Relaxed structures from a DFT study of interstitial As in Dy2O3 (Ia-3)

They can include metastable forms and reference structures, such as a clean host or a free molecule. Learned potentials proposed many of the starting structures, and made any amorphous part.

A periodic cell (AsDy32O48, charge +3), relaxed in HSE06:
81
Lattice="0 0 -10.5989 0 10.5989 0 10.5989 0 0" pbc="T T T"
Dy 7.87 7.516 -10.568
Dy 5.367 10.593 -10.573
Dy 2.754 3.105 -10.546
As 1.04 1.04 -9.564
O 3.885 1.392 -9.59
O 6.82 3.944 -9.568
O 1.493 6.809 -9.507
O 8.999 9.138 -9.496
O 9.881 1.241 -9.427
O 1.176 9.88 -9.364
O 1.015 3.884 -9.214
O 6.3 6.776 -9.202
O 4.201 9.138 -9.194
O 6.808 1.096 -9.111
O 3.929 4.276 -9.091
O 9.243 6.341 -9.073
Dy 5.359 2.674 -8.294
Dy 10.541 7.925 -8.252
Dy 3.104 0.059 -7.851
Dy 7.607 5.309 -7.925
Dy 2.311 5.358 -7.931
Dy 8.293 10.563 -7.892
Dy 5.301 7.948 -7.593
Dy 0.058 2.754 -7.5
O 9.238 4.273 -6.786
O 3.933 6.357 -6.786
O 6.688 9.568 -6.8
O 1.391 1.016 -6.72
O 4.275 1.514 -6.676
O 6.357 3.82 -6.671
O 1.037 6.82 -6.661
O 9.581 9.123 -6.614
O 9.138 1.411 -6.402
O 1.513 3.928 -6.329
O 6.805 6.692 -6.336
O 3.817 9.239 -6.331
Dy 5.307 0.005 -5.296
Dy 7.947 3.011 -5.303
Dy 0.004 5.308 -5.297
Dy 5.312 5.312 -5.292
Dy 2.679 7.608 -5.296
Dy 7.948 8.282 -5.283
Dy 10.593 0.032 -5.238
Dy 2.674 2.311 -5.246
O 6.774 1.403 -4.304
O 9.102 6.658 -4.267
O 1.531 9.244 -4.264
O 3.818 3.934 -4.247
O 9.567 3.804 -3.916
O 4.269 6.806 -3.913
O 6.336 9.103 -3.947
O 3.943 1.037 -3.785
O 1.097 1.493 -3.796
O 6.692 4.269 -3.799
O 1.402 6.301 -3.83
O 9.25 9.564 -3.689
Dy 0.036 7.87 -3.089
Dy 5.308 2.679 -2.997
Dy 7.515 0.036 -2.735
Dy 3.01 5.302 -2.657
Dy 8.282 5.322 -2.655
Dy 2.352 10.54 -2.68
Dy 10.562 2.713 -2.311
Dy 5.321 7.949 -2.323
O 9.137 1.108 -1.606
O 1.41 4.202 -1.467
O 6.658 6.338 -1.501
O 1.108 8.999 -1.467
O 3.989 9.582 -1.482
O 6.34 1.532 -1.36
O 4.273 3.819 -1.366
O 9.563 6.916 -1.355
O 9.122 3.99 -1.023
O 3.804 6.689 -1.037
O 6.915 9.25 -1.041
O 1.24 1.177 -0.724
Dy 10.034 10.034 -0.571
Dy 7.925 2.352 -0.063
Dy 5.308 5.308 -0.001
Dy 0.031 5.367 -0.011
Dy 2.712 8.294 -0.043

A periodic cell (AsDy32O48, charge +2, net moment 1 μB), relaxed in HSE06:
81
Lattice="0 0 -10.5989 0 10.5989 0 10.5989 0 0" pbc="T T T"
Dy 5.372 0.012 -10.571
Dy 5.282 5.28 -10.584
Dy 0.034 5.372 -10.593
Dy 2.685 3.045 -10.53
Dy 7.843 7.484 -10.505
As 0.817 0.817 -9.787
O 3.903 1.392 -9.581
O 6.818 3.945 -9.555
O 1.51 6.762 -9.523
O 9.017 9.148 -9.488
O 9.655 1.442 -9.291
O 1.024 3.903 -9.213
O 6.275 6.748 -9.171
O 4.259 9.135 -9.21
O 1.313 9.656 -9.164
O 6.761 1.081 -9.094
O 3.929 4.258 -9.076
O 9.232 6.339 -9.066
Dy 5.346 2.669 -8.282
Dy 10.577 7.949 -8.255
Dy 3.045 0.075 -7.919
Dy 2.322 5.347 -7.935
Dy 7.612 5.291 -7.91
Dy 8.306 10.59 -7.902
Dy 0.074 2.685 -7.559
Dy 5.302 7.967 -7.583
O 9.252 4.247 -6.799
O 3.95 6.36 -6.781
O 6.692 9.571 -6.785
O 1.391 1.024 -6.702
O 4.258 1.529 -6.675
O 6.36 3.824 -6.654
O 1.049 6.818 -6.66
O 9.575 9.115 -6.593
O 3.805 9.252 -6.357
O 9.135 1.394 -6.345
O 1.528 3.93 -6.347
O 6.826 6.7 -6.313
Dy 5.28 0.02 -5.323
Dy 2.669 2.323 -5.258
Dy 7.966 3.021 -5.302
Dy 0.02 5.282 -5.324
Dy 5.317 5.318 -5.287
Dy 2.694 7.612 -5.314
Dy 7.949 8.293 -5.27
Dy 0.011 0.034 -5.233
O 6.748 1.434 -4.329
O 9.132 6.67 -4.265
O 1.538 9.232 -4.266
O 3.824 3.95 -4.244
O 9.57 3.819 -3.912
O 1.433 6.275 -3.856
O 4.291 6.827 -3.904
O 6.339 9.133 -3.934
O 3.945 1.05 -3.787
O 1.081 1.51 -3.843
O 6.7 4.291 -3.778
O 9.284 9.579 -3.568
Dy 0.099 7.843 -3.121
Dy 5.291 2.695 -2.992
Dy 7.484 0.1 -2.761
Dy 8.293 5.335 -2.655
Dy 2.349 10.578 -2.655
Dy 3.021 5.303 -2.638
Dy 10.589 2.703 -2.299
Dy 5.335 7.95 -2.311
O 9.147 1.116 -1.587
O 1.394 4.259 -1.47
O 6.67 6.34 -1.472
O 1.116 9.017 -1.457
O 4.012 9.575 -1.49
O 6.338 1.539 -1.372
O 4.247 3.805 -1.352
O 9.579 7.037 -1.32
O 9.115 4.012 -1.029
O 3.819 6.692 -1.034
O 7.036 9.284 -1.025
O 1.441 1.313 -0.949
Dy 9.784 9.784 -0.82
Dy 7.949 2.349 -0.027
Dy 2.702 8.306 -0.015

A periodic cell (AsDy32O48, charge +1), relaxed in HSE06:
81
Lattice="0 0 -10.5989 0 10.5989 0 10.5989 0 0" pbc="T T T"
Dy 5.368 0.018 -10.576
Dy 5.269 5.274 -10.577
Dy 0.029 5.369 -10.59
Dy 2.689 8.315 -10.587
Dy 2.658 3.014 -10.525
Dy 7.835 7.485 -10.505
As 0.719 0.719 -9.886
O 3.915 1.395 -9.572
O 6.811 3.949 -9.548
O 1.507 6.737 -9.533
O 9.008 9.149 -9.488
O 9.542 1.574 -9.203
O 1.032 3.917 -9.208
O 6.277 6.744 -9.166
O 4.291 9.137 -9.219
O 6.733 1.069 -9.095
O 3.938 4.258 -9.062
O 9.225 6.34 -9.072
O 1.396 9.552 -9.041
Dy 5.342 2.665 -8.276
Dy 10.592 7.959 -8.246
Dy 8.314 0.021 -7.915
Dy 3.014 0.078 -7.947
Dy 2.329 5.343 -7.94
Dy 7.621 5.287 -7.908
Dy 0.077 2.657 -7.591
Dy 5.308 7.981 -7.586
O 9.257 4.246 -6.795
O 3.957 6.369 -6.779
O 6.697 9.579 -6.783
O 1.394 1.033 -6.689
O 4.256 1.542 -6.667
O 1.056 6.812 -6.657
O 6.369 3.824 -6.647
O 9.569 9.118 -6.599
O 3.808 9.257 -6.359
O 9.137 1.385 -6.309
O 1.542 3.939 -6.347
O 6.827 6.7 -6.313
Dy 5.275 0.028 -5.334
Dy 2.664 2.328 -5.262
Dy 7.981 3.019 -5.295
Dy 0.028 5.271 -5.329
Dy 5.319 5.319 -5.284
Dy 2.696 7.621 -5.316
Dy 7.953 8.297 -5.275
Dy 0.015 0.029 -5.237
O 6.743 1.439 -4.328
O 9.133 6.663 -4.271
O 1.534 9.226 -4.265
O 3.824 3.957 -4.236
O 1.07 1.509 -3.868
O 9.58 3.822 -3.905
O 1.441 6.275 -3.862
O 4.293 6.828 -3.905
O 6.334 9.134 -3.942
O 3.949 1.056 -3.794
O 6.701 4.292 -3.776
O 9.277 9.565 -3.588
Dy 0.101 7.833 -3.123
Dy 5.288 2.696 -2.984
Dy 7.484 0.1 -2.77
Dy 8.298 5.329 -2.651
Dy 3.02 5.309 -2.623
Dy 2.361 10.594 -2.647
Dy 0.022 2.691 -2.289
Dy 5.331 7.953 -2.307
O 9.149 1.117 -1.595
O 1.386 4.294 -1.467
O 6.665 6.333 -1.469
O 1.114 9.011 -1.457
O 4.005 9.568 -1.487
O 6.338 1.532 -1.379
O 4.246 3.808 -1.347
O 9.567 7.017 -1.329
O 1.572 1.397 -1.055
O 9.118 4.005 -1.034
O 3.822 6.698 -1.024
O 7.013 9.276 -1.04
Dy 9.758 9.761 -0.842
Dy 7.957 2.359 -0.011

A periodic cell (AsDy32O48, net moment 1 μB), relaxed in HSE06:
81
Lattice="0 0 -10.5989 0 10.5989 0 10.5989 0 0" pbc="T T T"
Dy 2.635 2.974 -10.588
O 3.86 1.387 -9.592
O 6.763 3.953 -9.556
O 1.483 6.628 -9.569
O 9.081 9.242 -9.558
O 9.346 1.669 -9.281
O 4.28 9.076 -9.252
O 1.353 9.345 -9.28
O 1.038 3.808 -9.234
O 6.342 6.798 -9.232
O 6.609 1.024 -9.107
O 3.917 4.257 -9.102
O 9.204 6.311 -9.112
Dy 5.316 2.682 -8.3
Dy 10.529 7.868 -8.243
Dy 3.323 0.004 -7.943
Dy 8.25 0.001 -7.95
Dy 2.303 5.299 -7.95
Dy 7.586 5.299 -7.95
As 0.727 10.589 -7.946
Dy 10.533 2.724 -7.658
Dy 5.315 7.92 -7.6
O 9.206 4.286 -6.79
O 3.917 6.344 -6.8
O 6.609 9.579 -6.792
O 6.342 3.803 -6.668
O 1.036 6.789 -6.667
O 1.372 1.252 -6.633
O 4.287 1.527 -6.644
O 9.345 8.934 -6.623
O 9.087 1.358 -6.341
O 1.485 3.969 -6.33
O 6.764 6.649 -6.344
O 3.863 9.214 -6.302
Dy 7.946 2.991 -5.299
Dy 5.277 5.293 -5.301
Dy 10.592 5.308 -5.29
Dy 2.634 7.626 -5.314
Dy 7.88 8.236 -5.256
Dy 10.539 10.53 -5.262
Dy 5.316 0.011 -5.243
Dy 2.643 2.353 -5.235
O 1.479 9.225 -4.255
O 6.806 1.385 -4.241
O 3.8 3.952 -4.233
O 9.082 6.657 -4.232
O 1.015 1.474 -3.907
O 9.546 3.802 -3.937
O 4.246 6.803 -3.94
O 6.307 9.126 -3.895
O 3.914 1.071 -3.779
O 6.66 4.259 -3.806
O 1.366 6.352 -3.798
O 9.204 9.533 -3.775
Dy 5.291 2.663 -2.984
Dy 10.584 7.94 -2.979
Dy 2.975 5.299 -2.652
Dy 8.271 5.301 -2.652
Dy 2.284 0.001 -2.649
Dy 7.6 0 -2.649
Dy 10.585 2.659 -2.322
Dy 5.292 7.937 -2.318
O 9.203 1.068 -1.528
O 1.366 4.248 -1.505
O 6.659 6.341 -1.496
O 3.914 9.527 -1.519
O 6.303 1.472 -1.405
O 4.247 3.799 -1.362
O 9.546 6.796 -1.365
O 1.015 9.125 -1.397
O 9.082 3.942 -1.072
O 3.798 6.649 -1.07
O 6.803 9.215 -1.057
O 1.476 1.375 -1.044
Dy 2.641 8.247 -0.065
Dy 5.313 10.589 -0.054
Dy 10.536 0.07 -0.035
Dy 7.878 2.365 -0.046
Dy 5.276 5.308 0
Dy 10.591 5.288 -0.012
Dy 7.945 7.609 -0.004

A periodic cell (AsDy32O48, charge -1), relaxed in HSE06:
81
Lattice="0 0 -10.5989 0 10.5989 0 10.5989 0 0" pbc="T T T"
Dy 2.78 2.994 -10.554
Dy 5.363 5.301 -10.569
Dy 8.035 7.637 -10.583
Dy 0.019 0.128 -10.541
O 3.997 1.385 -9.593
O 9.203 9.259 -9.565
O 6.874 3.945 -9.546
O 1.554 6.739 -9.522
O 6.793 0.941 -9.311
O 9.439 1.76 -9.305
O 1.155 3.895 -9.28
O 4.394 9.04 -9.283
O 6.428 6.809 -9.241
O 4.014 4.283 -9.08
O 9.319 6.367 -9.078
O 1.588 9.597 -9.034
Dy 5.567 2.544 -8.192
Dy 0.006 7.989 -8.196
Dy 2.402 5.324 -7.95
Dy 3.398 10.558 -7.999
Dy 7.633 5.358 -7.945
Dy 8.304 0.139 -7.836
Dy 10.526 2.904 -7.774
As 0.785 0.214 -7.75
Dy 5.396 7.916 -7.591
O 9.237 4.354 -6.788
O 3.969 6.368 -6.768
O 6.769 9.402 -6.828
O 6.898 1.462 -6.733
O 4.117 1.565 -6.686
O 6.335 4.007 -6.702
O 1.123 6.806 -6.644
O 9.469 8.955 -6.508
O 1.521 3.874 -6.401
O 9.613 1.449 -6.301
O 6.827 6.659 -6.303
O 3.986 9.246 -6.321
Dy 5.588 0.179 -5.432
Dy 7.935 2.913 -5.422
Dy 0.062 5.296 -5.268
Dy 5.34 5.316 -5.288
Dy 2.738 7.668 -5.3
Dy 2.719 2.371 -5.239
Dy 7.933 8.209 -5.223
Dy 10.566 10.451 -5.105
O 3.819 3.942 -4.242
O 9.188 6.641 -4.209
O 1.577 9.212 -4.172
O 6.964 1.417 -4.075
O 1.125 1.459 -3.961
O 9.644 3.79 -3.939
O 4.302 6.823 -3.913
O 6.383 9.182 -3.92
O 4.025 1.086 -3.828
O 6.728 4.249 -3.841
O 1.452 6.344 -3.788
O 9.274 9.464 -3.678
Dy 5.376 2.654 -2.989
Dy 0.092 7.91 -2.914
Dy 8.343 5.268 -2.673
Dy 2.411 0.023 -2.635
Dy 3.062 5.319 -2.626
Dy 7.679 10.588 -2.604
Dy 0.08 2.677 -2.325
Dy 5.373 7.958 -2.329
O 9.322 1.069 -1.507
O 1.46 4.272 -1.497
O 6.734 6.337 -1.511
O 3.981 9.521 -1.531
O 6.354 1.481 -1.413
O 4.342 3.818 -1.365
O 9.607 6.8 -1.354
O 1.09 9.149 -1.299
O 9.201 3.963 -1.075
O 6.87 9.191 -1.061
O 1.594 1.399 -1.039
O 3.859 6.68 -1.027
Dy 7.94 2.374 -0.094
Dy 5.404 10.587 -0.07
Dy 0.088 5.352 -0.02
Dy 2.729 8.287 -0.015

A periodic cell (AsDy32O48, charge -2, net moment 1 μB), relaxed in HSE06:
81
Lattice="0 0 -10.5989 0 10.5989 0 10.5989 0 0" pbc="T T T"
Dy 0.076 5.344 -10.587
Dy 5.374 5.284 -10.582
Dy 8.059 7.653 -10.567
Dy 2.761 2.991 -10.532
Dy 0.112 0.127 -10.445
O 4.018 1.375 -9.639
O 6.885 3.929 -9.55
O 1.579 6.683 -9.547
O 9.227 9.286 -9.535
O 6.797 0.919 -9.313
O 9.453 1.734 -9.256
O 4.444 8.98 -9.348
O 1.118 3.875 -9.243
O 6.446 6.791 -9.248
O 1.627 9.457 -9.18
O 4.003 4.287 -9.085
O 9.336 6.403 -9.06
Dy 5.551 2.531 -8.209
Dy 0.082 8.062 -8.2
Dy 3.418 10.498 -8.077
Dy 7.646 5.355 -7.951
Dy 2.385 5.319 -7.943
Dy 8.313 0.169 -7.8
Dy 10.497 2.887 -7.703
As 0.959 0.418 -7.555
Dy 5.404 7.897 -7.603
O 3.962 6.367 -6.772
O 6.776 9.398 -6.841
O 4.123 1.524 -6.733
O 6.837 1.469 -6.738
O 6.301 4.021 -6.723
O 9.212 4.378 -6.745
O 1.122 6.816 -6.64
O 9.491 9.011 -6.53
O 1.505 3.905 -6.369
O 4.006 9.22 -6.352
O 6.829 6.654 -6.305
O 9.41 1.509 -6.167
Dy 5.563 0.172 -5.449
Dy 7.875 2.936 -5.407
Dy 2.692 2.315 -5.307
Dy 0.052 5.304 -5.252
Dy 5.319 5.318 -5.29
Dy 2.723 7.695 -5.31
Dy 7.952 8.22 -5.246
Dy 10.534 10.534 -5.115
O 3.8 3.919 -4.272
O 9.174 6.65 -4.205
O 1.555 9.232 -4.185
O 6.922 1.418 -4.073
O 4.006 1.073 -3.857
O 1.119 1.482 -3.936
O 9.636 3.809 -3.907
O 4.287 6.827 -3.927
O 6.4 9.174 -3.937
O 6.689 4.268 -3.805
O 1.448 6.358 -3.781
O 9.263 9.467 -3.693
Dy 5.339 2.641 -2.991
Dy 0.084 7.933 -2.922
Dy 8.344 5.274 -2.659
Dy 2.4 0.023 -2.641
Dy 3.052 5.293 -2.645
Dy 7.695 10.597 -2.613
Dy 5.396 7.94 -2.351
Dy 0.077 2.676 -2.302
O 4 9.507 -1.573
O 9.341 1.052 -1.479
O 1.454 4.277 -1.476
O 6.753 6.343 -1.492
O 6.369 1.489 -1.416
O 4.324 3.798 -1.36
O 9.617 6.804 -1.345
O 1.093 9.158 -1.34
O 9.189 3.958 -1.057
O 3.895 6.638 -1.073
O 6.895 9.19 -1.081
O 1.606 1.405 -1.036
Dy 7.967 2.342 -0.075
Dy 2.73 8.253 -0.066
Dy 5.417 10.576 -0.1

A periodic cell (AsDy32O48, charge -3), relaxed in HSE06:
81
Lattice="0 0 -10.5989 0 10.5989 0 10.5989 0 0" pbc="T T T"
Dy 0.071 5.339 -10.566
Dy 5.382 5.268 -10.589
Dy 8.081 7.67 -10.553
Dy 2.746 2.988 -10.506
Dy 0.186 0.13 -10.365
O 4.026 1.36 -9.669
O 6.898 3.917 -9.552
O 1.604 6.638 -9.568
O 9.244 9.305 -9.514
O 4.462 8.919 -9.404
O 6.799 0.897 -9.321
O 6.462 6.778 -9.257
O 1.648 9.355 -9.278
O 9.463 1.713 -9.227
O 1.094 3.867 -9.219
O 4.008 4.279 -9.077
O 9.345 6.416 -9.044
Dy 5.539 2.515 -8.219
Dy 0.131 8.104 -8.206
Dy 3.409 10.45 -8.131
Dy 2.38 5.316 -7.936
Dy 7.647 5.352 -7.948
Dy 8.317 0.181 -7.78
Dy 10.478 2.873 -7.647
Dy 5.407 7.889 -7.619
As 1.115 0.613 -7.389
O 6.778 9.39 -6.858
O 4.14 1.495 -6.763
O 3.959 6.372 -6.781
O 6.813 1.478 -6.75
O 6.271 4.031 -6.735
O 9.183 4.4 -6.699
O 1.123 6.83 -6.636
O 9.511 9.052 -6.549
O 4.016 9.203 -6.373
O 1.503 3.958 -6.339
O 6.83 6.657 -6.305
O 9.297 1.521 -6.097
Dy 5.549 0.17 -5.472
Dy 2.655 2.275 -5.372
Dy 7.831 2.954 -5.398
Dy 5.297 5.322 -5.295
Dy 2.716 7.715 -5.314
Dy 7.967 8.241 -5.264
Dy 0.046 5.315 -5.241
Dy 10.523 0.005 -5.132
O 3.797 3.915 -4.282
O 9.157 6.661 -4.198
O 1.55 9.24 -4.186
O 6.889 1.42 -4.069
O 3.993 1.06 -3.886
O 1.119 1.505 -3.901
O 9.628 3.817 -3.888
O 4.279 6.832 -3.934
O 6.404 9.165 -3.949
O 6.665 4.284 -3.784
O 1.441 6.371 -3.769
O 9.249 9.47 -3.702
Dy 5.311 2.631 -2.999
Dy 0.075 7.96 -2.93
Dy 3.041 5.273 -2.66
Dy 2.389 0.029 -2.65
Dy 7.701 0.006 -2.622
Dy 8.345 5.275 -2.649
Dy 5.409 7.929 -2.362
Dy 0.071 2.667 -2.287
O 4.011 9.5 -1.607
O 9.347 1.043 -1.46
O 1.447 4.275 -1.463
O 6.767 6.347 -1.477
O 6.367 1.49 -1.416
O 4.31 3.779 -1.354
O 1.096 9.169 -1.368
O 9.623 6.806 -1.339
O 3.925 6.597 -1.11
O 6.912 9.187 -1.095
O 1.614 1.411 -1.025
O 9.178 3.954 -1.041
Dy 7.978 2.311 -0.067
Dy 2.734 8.215 -0.121
Dy 5.419 10.557 -0.112

A periodic cell (AsDy32O48, charge +5), relaxed in DD-RSH-CAM:
81
Lattice="0 0 -10.5989 0 10.5989 0 10.5989 0 0" pbc="T T T"
O 3.809 1.389 -9.561
O 6.764 3.97 -9.631
O 1.469 6.667 -9.512
O 4.156 9.087 -9.274
O 9.512 1.468 -9.23
O 1.058 3.78 -9.219
O 8.662 9.086 -9.191
O 6.623 1.142 -9.088
O 3.93 4.313 -9.14
O 6.707 7.236 -9.086
O 1.328 9.63 -9.133
O 9.088 6.705 -8.658
Dy 5.234 2.694 -8.293
Dy 0.288 7.976 -8.191
Dy 2.981 0.051 -7.974
Dy 7.705 5.01 -7.977
Dy 8.192 0.287 -7.92
Dy 2.317 5.246 -7.923
As 7.949 7.948 -7.948
Dy 5.011 7.92 -7.705
Dy 0.064 2.603 -7.604
O 6.81 9.191 -7.235
O 1.368 0.984 -6.758
O 9.274 4.155 -6.81
O 3.971 6.266 -6.765
O 9.192 8.661 -6.809
O 4.241 1.516 -6.678
O 6.385 3.829 -6.667
O 7.236 6.809 -6.705
O 1.143 6.809 -6.623
O 3.829 9.229 -6.385
O 9.133 1.327 -6.266
O 1.489 3.908 -6.337
Dy 2.635 2.313 -5.295
Dy 0.008 5.291 -5.291
Dy 0.05 0.048 -5.198
Dy 5.198 0.05 -5.249
Dy 7.973 2.982 -5.247
Dy 5.25 5.197 -5.248
Dy 2.695 7.603 -5.234
Dy 7.921 8.191 -5.011
O 6.758 1.368 -4.313
O 3.819 3.916 -4.266
O 9.088 6.622 -4.155
O 1.518 9.218 -4.241
O 6.266 9.132 -3.971
O 1.033 1.478 -3.917
O 9.561 3.809 -3.908
O 4.313 6.758 -3.93
O 3.917 1.032 -3.819
O 6.679 4.241 -3.78
O 1.39 6.336 -3.809
O 9.23 9.511 -3.829
Dy 5.295 2.635 -2.986
Dy 0.051 7.923 -2.982
Dy 7.604 0.063 -2.695
Dy 2.986 5.294 -2.664
Dy 2.313 0.003 -2.635
Dy 8.293 5.234 -2.603
Dy 0.003 2.662 -2.313
Dy 5.247 7.973 -2.317
O 9.219 1.056 -1.518
O 1.382 4.265 -1.479
O 6.667 6.385 -1.468
O 3.909 9.559 -1.49
O 6.337 1.489 -1.39
O 4.265 3.818 -1.382
O 0.985 9.138 -1.368
O 9.631 6.764 -1.327
O 3.781 6.678 -1.057
O 6.809 9.274 -1.143
O 1.479 1.381 -1.033
O 9.139 3.929 -0.985
Dy 7.976 7.705 -0.287
Dy 0.05 0.1 -0.051
Dy 7.924 2.316 -0.051
Dy 5.248 5.248 -0.102
Dy 2.603 8.293 -0.064
Dy 5.29 0.007 -0.008
Dy 2.663 2.984 -0.003
Dy 0.101 5.247 -0.049

A periodic cell (AsDy32O48, charge +4, net moment 1 μB), relaxed in DD-RSH-CAM:
81
Lattice="0 0 -10.5989 0 10.5989 0 10.5989 0 0" pbc="T T T"
Dy 7.883 7.53 -10.57
Dy 5.349 10.581 -10.592
O 3.733 1.362 -9.583
O 6.797 3.939 -9.563
As 1.083 1.083 -9.522
O 1.485 6.777 -9.511
O 9.039 9.147 -9.492
O 9.974 1.268 -9.352
O 1.253 9.974 -9.337
O 1.021 3.734 -9.242
O 6.321 6.781 -9.204
O 4.215 9.12 -9.199
O 6.777 1.093 -9.118
O 3.926 4.273 -9.115
O 9.243 6.32 -9.074
Dy 5.338 2.683 -8.279
Dy 10.53 7.884 -8.237
Dy 2.325 5.339 -7.921
Dy 7.592 5.306 -7.925
Dy 8.28 10.554 -7.884
Dy 3.139 10.589 -7.821
Dy 5.313 7.928 -7.588
Dy 10.59 2.783 -7.465
O 1.362 1.022 -6.87
O 9.208 4.302 -6.752
O 3.925 6.337 -6.795
O 6.694 9.558 -6.798
O 4.272 1.489 -6.678
O 6.337 3.809 -6.679
O 1.041 6.798 -6.665
O 9.572 9.112 -6.624
O 9.119 1.405 -6.39
O 1.489 3.926 -6.332
O 6.801 6.686 -6.334
O 3.852 9.208 -6.302
Dy 5.329 0 -5.284
Dy 10.58 0.013 -5.256
Dy 2.683 2.325 -5.266
Dy 7.928 3.016 -5.291
Dy -0.001 5.32 -5.276
Dy 5.312 5.312 -5.292
Dy 2.679 7.593 -5.299
Dy 7.946 8.272 -5.275
O 6.78 1.401 -4.283
O 3.809 3.926 -4.267
O 1.53 9.243 -4.285
O 9.11 6.672 -4.247
O 9.558 3.807 -3.91
O 4.271 6.802 -3.918
O 6.358 9.111 -3.932
O 3.939 1.041 -3.806
O 1.093 1.486 -3.827
O 6.686 4.271 -3.803
O 1.4 6.321 -3.824
O 9.263 9.584 -3.708
Dy 0.035 7.883 -3.075
Dy 5.305 2.679 -3.012
Dy 7.529 0.035 -2.721
Dy 3.016 5.314 -2.676
Dy 8.271 5.33 -2.658
Dy 2.367 10.53 -2.721
Dy 10.553 2.721 -2.324
Dy 5.329 7.946 -2.333
O 9.147 1.112 -1.566
O 1.405 4.215 -1.485
O 6.672 6.358 -1.494
O 1.112 9.039 -1.457
O 3.981 9.573 -1.492
O 6.319 1.531 -1.361
O 4.302 3.853 -1.396
O 9.584 6.896 -1.341
O 9.112 3.981 -1.032
O 3.807 6.694 -1.047
O 6.896 9.263 -1.02
O 1.268 1.253 -0.631
Dy 10.074 10.074 -0.53
Dy 7.883 2.368 -0.074
Dy 2.72 8.281 -0.051
Dy 2.782 3.139 -0.015
Dy 0.012 5.349 -0.024
Dy 5.32 5.329 -0.006

A periodic cell (AsDy32O48, charge +3), relaxed in DD-RSH-CAM:
81
Lattice="0 0 -10.5989 0 10.5989 0 10.5989 0 0" pbc="T T T"
Dy 7.867 7.513 -10.567
Dy 5.364 10.595 -10.579
Dy 2.747 3.105 -10.531
As 1.029 1.03 -9.575
O 3.903 1.398 -9.589
O 6.816 3.943 -9.569
O 1.488 6.812 -9.51
O 9.002 9.134 -9.498
O 9.894 1.229 -9.435
O 1.169 9.894 -9.376
O 1.016 3.904 -9.206
O 6.301 6.773 -9.2
O 4.199 9.143 -9.196
O 6.812 1.095 -9.116
O 3.929 4.276 -9.089
O 9.239 6.341 -9.075
Dy 5.366 2.678 -8.288
Dy 10.537 7.92 -8.253
Dy 3.106 0.074 -7.857
Dy 7.608 5.305 -7.924
Dy 2.317 5.367 -7.926
Dy 8.295 10.56 -7.893
Dy 5.298 7.949 -7.595
Dy 0.073 2.747 -7.498
O 9.243 4.269 -6.784
O 3.935 6.362 -6.78
O 6.691 9.566 -6.8
O 1.398 1.016 -6.701
O 4.275 1.516 -6.674
O 6.361 3.824 -6.67
O 1.035 6.817 -6.662
O 9.576 9.119 -6.617
O 9.142 1.408 -6.406
O 1.515 3.931 -6.329
O 6.804 6.695 -6.338
O 3.82 9.244 -6.336
Dy 5.309 0.006 -5.299
Dy 7.949 3.01 -5.306
Dy 0.006 5.306 -5.296
Dy 5.313 5.314 -5.291
Dy 2.68 7.608 -5.3
Dy 7.945 8.28 -5.279
Dy 10.594 0.025 -5.24
Dy 2.677 2.317 -5.238
O 6.773 1.405 -4.303
O 9.107 6.659 -4.268
O 1.53 9.24 -4.263
O 3.824 3.935 -4.243
O 9.566 3.805 -3.913
O 4.266 6.805 -3.91
O 6.336 9.107 -3.945
O 3.943 1.036 -3.788
O 1.094 1.489 -3.793
O 6.694 4.267 -3.8
O 1.404 6.302 -3.832
O 9.25 9.563 -3.686
Dy 0.037 7.867 -3.092
Dy 5.305 2.681 -2.996
Dy 7.513 0.037 -2.737
Dy 3.01 5.298 -2.656
Dy 8.28 5.326 -2.659
Dy 2.352 10.538 -2.685
Dy 10.56 2.712 -2.309
Dy 5.325 7.945 -2.324
O 9.133 1.107 -1.602
O 1.408 4.199 -1.462
O 6.659 6.337 -1.497
O 1.107 9.002 -1.471
O 3.987 9.577 -1.486
O 6.341 1.53 -1.365
O 4.268 3.82 -1.361
O 9.563 6.918 -1.354
O 9.119 3.988 -1.028
O 3.804 6.691 -1.039
O 6.918 9.251 -1.041
O 1.228 1.169 -0.71
Dy 10.024 10.025 -0.581
Dy 7.919 2.352 -0.067
Dy 5.305 5.309 0.001
Dy 0.025 5.364 -0.01
Dy 2.712 8.295 -0.044
